Monoclinic Mo4S3Te4Se from first principles

Mo4S3Te4Se was modelled from Mo4S3Te5 (Pm; itself made from MoTe2 by substitution) by replacing 20% of the Te by Se in an ordered pattern.

How was it computed?
The geometry is from rev-vdW-DF2 (VASP, 450 eV cutoff) under symmetry constraints. Single-point runs followed with the hybrid HSE06@PBE (GPAW) and GLLB-SC (GPAW).

Computing times, on virtual CPUs of a shared server
Method | k-points | One run
rev-vdW-DF2 (VASP) | 5×8×2 | not given
GLLB-SC (GPAW) | 5×8×2 | 3.9 min on 2 CPUs
HSE06@PBE (GPAW) | 3×4×1 | 2.1 min on 2 CPUs
One run is the wall time to compute the 12-atom cell from scratch, at fixed geometry with those k-points, plus any analysis of its bands, orbitals and charges, which differs between methods.

The HSE06@PBE k-mesh misses a band edge, which was reached by a step of 0.39 eV along the rev-vdW-DF2 bands. Spin-orbit coupling is left out of the properties listed below, though the crystal holds Te. The formation energy's elemental references include the S8 molecule.

What does the calculation predict?
Property | Method and value
Band gap (eV) | rev-vdW-DF2 gives 0.48, HSE06@PBE gives 1.00, GLLB-SC gives 0.84
Formation energy (eV/atom) | rev-vdW-DF2 gives −0.569
Volume per atom (Å³) | rev-vdW-DF2 gives 22.05
Harmonic-mean electron mass (m_e) | rev-vdW-DF2 gives 0.592, GLLB-SC gives 0.611

In rev-vdW-DF2 the gap is indirect; the conduction edge is mainly Mo d.

What is known of its stability?
Its rev-vdW-DF2 energy of mixing from Mo4S3Te5 and Mo4S3Se5 in the Pm structure is +10 meV/atom.

Where are the atoms?
The crystal is monoclinic, Pm (No. 6), with a = 5.813 Å, b = 3.367 Å, c = 13.519 Å, β = 91.1°. Its sites are S 1b (0.833, 1/2, 0.6410), 1b (0.843, 1/2, 0.8690), 1a (0.656, 0, 0.1271); Mo 1b (0.821, 1/2, 0.2362), 1b (0.156, 1/2, 0.7554), 1a (0.332, 0, 0.2361), 1a (0.690, 0, 0.7549); Se 1b (0.153, 1/2, 0.1150); Te 1b (0.165, 1/2, 0.3747), 1a (0.335, 0, 0.6195), 1a (0.668, 0, 0.3793), 1a (0.349, 0, 0.8918).